Relaxed structures: Ag3SbTe4

In Ag3SbTe4, one Sb atom in 4 was replaced by Si, Sn or Hf. All runs used one cell of 32 atoms, in which the atoms and the lattice relaxed.

Ag3SbTe4 (Pmn21), relaxed in r2SCAN:
{"group": "Pmn2_1", "cell": {"a": 9.047, "b": 7.84, "c": 7.484}, "sites": [["Ag", "2a", 0, 0.1541, 0.0001], ["Ag", "4b", 0.2439, 0.3222, 0.4779], ["Sb", "2a", 0, 0.8315, 0.4891], ["Te", "2a", 0, 0.1599, 0.6232], ["Te", "2a", 0, 0.8181, 0.1179], ["Te", "4b", 0.2499, 0.6586, 0.6084]]}

Ag3SbTe4 (Pmn21), relaxed in PBEsol:
{"group": "Pmn2_1", "cell": {"a": 8.935, "b": 7.727, "c": 7.383}, "sites": [["Ag", "2a", 0, 0.1552, 0.9983], ["Ag", "4b", 0.2448, 0.3244, 0.4792], ["Sb", "2a", 0, 0.8336, 0.4892], ["Te", "2a", 0, 0.1691, 0.6252], ["Te", "2a", 0, 0.8194, 0.1101], ["Te", "4b", 0.2452, 0.3424, 0.1109]]}

Ag3SbTe4 (Pmn21), relaxed in r2SCAN+D3(BJ):
{"group": "Pmn2_1", "cell": {"a": 8.974, "b": 7.775, "c": 7.439}, "sites": [["Ag", "2a", 0, 0.1523, 0.0026], ["Ag", "4b", 0.2426, 0.3209, 0.4758], ["Sb", "2a", 0, 0.832, 0.4894], ["Te", "2a", 0, 0.1607, 0.6263], ["Te", "2a", 0, 0.8155, 0.1177], ["Te", "4b", 0.2492, 0.3425, 0.1076]]}

Si substituting for Sb in Ag3SbTe4 (Pmn21), 1 in 4, relaxed in r2SCAN:
32
Lattice="0 7.7873 7.4456 0 -7.8052 7.4644 8.9244 -0.0089 7.455" pbc="T T T"
Te 0 -1.037 2.905
Si 0 1.326 3.81
Te 0 1.366 6.356
Te 4.472 1.257 6.542
Te 0 -6.403 6.578
Te 2.237 -2.709 6.637
Ag 0 -1.202 7.398
Sb 4.463 -1.322 7.553
Ag 2.218 2.489 7.568
Ag 0 6.601 7.563
Ag 2.27 -5.307 7.71
Te 0 -1.253 10.207
Te 4.428 -1.413 10.329
Te 2.244 2.684 10.331
Te 4.496 6.383 10.32
Te 6.852 2.543 10.442
Te 2.072 -5.253 10.451
Ag 4.435 -6.574 11.202
Ag 4.489 1.222 11.193
Sb 0 1.316 11.244
Ag 2.13 -2.606 11.334
Ag 6.771 -2.484 11.332
Ag 6.794 5.19 11.324
Ag 2.154 5.312 11.323
Te 4.452 1.248 13.997
Te 2.201 -2.676 14.099
Te 6.688 -2.718 14.092
Te 6.724 5.12 14.09
Sb 4.461 -1.331 15.008
Ag 6.706 2.48 15.023
Ag 6.654 -5.316 15.165
Te 6.68 2.675 17.786

Si substituting for Sb in Ag3SbTe4 (Pmn21), 1 in 4, relaxed in PBEsol:
32
Lattice="0 7.6758 7.3438 0 -7.69 7.3587 8.8302 -0.0071 7.3513" pbc="T T T"
Te 0 -1.074 2.857
Si 0 1.293 3.753
Te 0 1.347 6.303
Te 4.43 1.305 6.436
Te 0 -6.312 6.538
Te 2.176 -2.673 6.53
Ag 0 -1.186 7.311
Sb 4.416 -1.284 7.444
Ag 2.196 2.46 7.457
Ag 0 6.496 7.457
Ag 2.24 -5.21 7.591
Te 0 -1.294 10.056
Te 4.381 -1.389 10.232
Te 2.249 2.655 10.172
Te 4.449 6.294 10.225
Te 2.078 -5.173 10.297
Te 6.752 2.51 10.29
Ag 4.4 -6.473 11.048
Ag 4.43 1.21 11.041
Sb 0 1.283 11.09
Ag 2.119 -2.571 11.174
Ag 6.688 -2.464 11.169
Ag 6.711 5.112 11.166
Ag 2.142 5.219 11.161
Te 4.401 1.298 13.787
Te 6.654 -2.68 13.882
Te 2.144 -2.645 13.893
Te 6.686 5.038 13.885
Sb 4.414 -1.291 14.796
Ag 6.634 2.453 14.808
Ag 6.59 -5.217 14.942
Te 6.581 2.648 17.523

Sn substituting for Sb in Ag3SbTe4 (Pmn21), 1 in 4, relaxed in r2SCAN:
32
Lattice="0 7.8373 7.4884 0 -7.8433 7.4947 8.9996 -0.003 7.4916" pbc="T T T"
Te 0 -1.26 2.83
Sn 0 1.323 3.827
Te 0 -6.466 6.627
Te 4.486 1.268 6.57
Te 0 1.405 6.608
Te 2.246 -2.661 6.66
Ag 0 -1.207 7.532
Ag 0 6.58 7.525
Ag 2.296 -5.292 7.633
Sb 4.505 -1.316 7.581
Ag 2.277 2.531 7.675
Te 0 -1.278 10.341
Te 2.251 -5.172 10.392
Te 4.502 -1.388 10.364
Te 2.268 2.665 10.439
Te 6.749 2.668 10.389
Te 4.497 6.452 10.361
Ag 4.468 -6.612 11.268
Ag 4.532 1.229 11.265
Sb 0 1.316 11.328
Ag 2.212 -2.572 11.38
Ag 6.798 -2.535 11.385
Ag 2.201 5.305 11.382
Ag 6.787 5.268 11.377
Te 2.258 -2.701 14.147
Te 4.514 1.265 14.062
Te 6.742 5.14 14.144
Te 6.754 -2.664 14.151
Ag 6.703 -5.295 15.124
Sb 4.494 -1.319 15.073
Ag 6.722 2.528 15.167
Te 6.732 2.662 17.93

Sn substituting for Sb in Ag3SbTe4 (Pmn21), 1 in 4, relaxed in PBEsol:
32
Lattice="0 7.7243 7.3848 0 -7.7274 7.388 8.905 -0.0015 7.3864" pbc="T T T"
Te 0 -1.295 2.779
Sn 0 1.291 3.769
Te 4.436 1.317 6.466
Te 0 -6.372 6.584
Te 2.189 -2.629 6.554
Te 0 1.376 6.554
Ag 0 -1.203 7.434
Ag 0 6.481 7.417
Ag 2.268 -5.206 7.512
Sb 4.461 -1.279 7.473
Ag 2.247 2.506 7.563
Te 2.254 -5.089 10.232
Te 0 -1.318 10.182
Te 6.651 2.637 10.231
Te 4.456 -1.365 10.269
Te 2.276 2.637 10.279
Te 4.449 6.361 10.267
Ag 4.427 -6.51 11.114
Ag 4.478 1.216 11.112
Ag 2.197 -2.534 11.217
Ag 6.72 -2.509 11.222
Sb 0 1.284 11.168
Ag 2.185 5.217 11.22
Ag 6.708 5.192 11.215
Te 2.195 -2.669 13.936
Te 6.716 -2.63 13.941
Te 4.469 1.315 13.853
Te 6.71 5.057 13.935
Ag 6.637 -5.207 14.898
Sb 4.444 -1.281 14.859
Ag 6.658 2.504 14.949
Te 6.629 2.635 17.666

Hf substituting for Sb in Ag3SbTe4 (Pmn21), 1 in 4, relaxed in r2SCAN:
32
Lattice="0 7.822 7.5163 0 -7.8304 7.525 8.9716 -0.0042 7.5206" pbc="T T T"
Te 0 -1.159 2.828
Hf 0 1.395 3.808
Te 4.455 1.272 6.612
Te 0 1.433 6.55
Te 0 -6.515 6.671
Te 2.211 -2.623 6.672
Ag 0 6.475 7.546
Ag 2.289 -5.247 7.607
Sb 4.491 -1.321 7.606
Ag 0 -1.149 7.61
Ag 2.249 2.495 7.776
Te 2.245 -5.186 10.391
Te 4.507 -1.382 10.384
Te 0 -1.291 10.397
Te 6.726 2.64 10.387
Te 4.465 6.444 10.379
Te 2.258 2.655 10.521
Ag 4.452 -6.62 11.355
Ag 2.231 -2.585 11.424
Ag 6.805 -2.516 11.424
Ag 4.52 1.207 11.351
Sb 0 1.299 11.402
Ag 6.74 5.241 11.419
Ag 2.167 5.31 11.42
Te 4.516 1.268 14.132
Te 2.27 -2.744 14.188
Te 6.761 -2.627 14.192
Te 6.702 5.082 14.184
Ag 6.683 -5.252 15.128
Sb 4.481 -1.325 15.126
Ag 6.723 2.491 15.296
Te 6.714 2.65 18.041

Hf substituting for Sb in Ag3SbTe4 (Pmn21), 1 in 4, relaxed in PBEsol:
32
Lattice="0 7.6909 7.4148 0 -7.7005 7.4249 8.8782 -0.0048 7.4198" pbc="T T T"
Te 0 -1.164 2.78
Hf 0 1.378 3.755
Te 4.399 1.319 6.511
Te 0 1.4 6.489
Te 0 -6.403 6.638
Te 2.154 -2.582 6.567
Ag 0 6.365 7.44
Ag 2.265 -5.151 7.49
Sb 4.446 -1.284 7.503
Ag 0 -1.144 7.521
Ag 2.214 2.464 7.673
Te 2.253 -5.113 10.233
Te 0 -1.334 10.248
Te 6.625 2.582 10.228
Te 4.455 -1.37 10.291
Te 4.423 6.326 10.286
Te 2.261 2.621 10.371
Ag 4.42 -6.513 11.211
Ag 4.458 1.183 11.206
Ag 2.208 -2.563 11.267
Ag 6.733 -2.476 11.267
Sb 0 1.26 11.257
Ag 6.67 5.133 11.262
Ag 2.145 5.22 11.262
Te 4.48 1.314 13.931
Te 2.209 -2.712 13.985
Te 6.725 -2.587 13.987
Te 6.67 4.984 13.98
Ag 6.613 -5.156 14.91
Sb 4.433 -1.288 14.923
Ag 6.665 2.46 15.093
Te 6.617 2.616 17.79

Hf substituting for Sb in Ag3SbTe4 (Pmn21), 1 in 4, relaxed in r2SCAN+D3(BJ):
32
Lattice="0 7.7568 7.4852 0 -7.7665 7.4954 8.8801 -0.0049 7.4903" pbc="T T T"
Te 0 -1.149 2.778
Hf 0 1.387 3.782
Te 0 1.448 6.517
Te 2.172 -2.591 6.644
Te 4.401 1.273 6.575
Te 0 -6.488 6.651
Ag 0 6.383 7.485
Ag 2.263 -5.198 7.556
Sb 4.45 -1.306 7.573
Ag 0 -1.106 7.588
Ag 2.225 2.453 7.794
Te 2.229 -5.139 10.322
Te 4.455 -1.378 10.34
Te 0 -1.288 10.344
Te 6.651 2.622 10.317
Te 4.425 6.383 10.335
Te 2.246 2.649 10.505
Ag 4.395 -6.575 11.313
Ag 4.486 1.187 11.308
Ag 2.201 -2.573 11.39
Ag 6.745 -2.468 11.394
Sb 0 1.284 11.366
Ag 6.679 5.188 11.385
Ag 2.135 5.294 11.389
Te 2.252 -2.76 14.127
Te 6.709 -2.596 14.134
Te 4.479 1.268 14.065
Te 6.628 5.001 14.122
Ag 6.617 -5.203 15.046
Sb 4.43 -1.311 15.063
Ag 6.655 2.448 15.284
Te 6.634 2.644 17.995
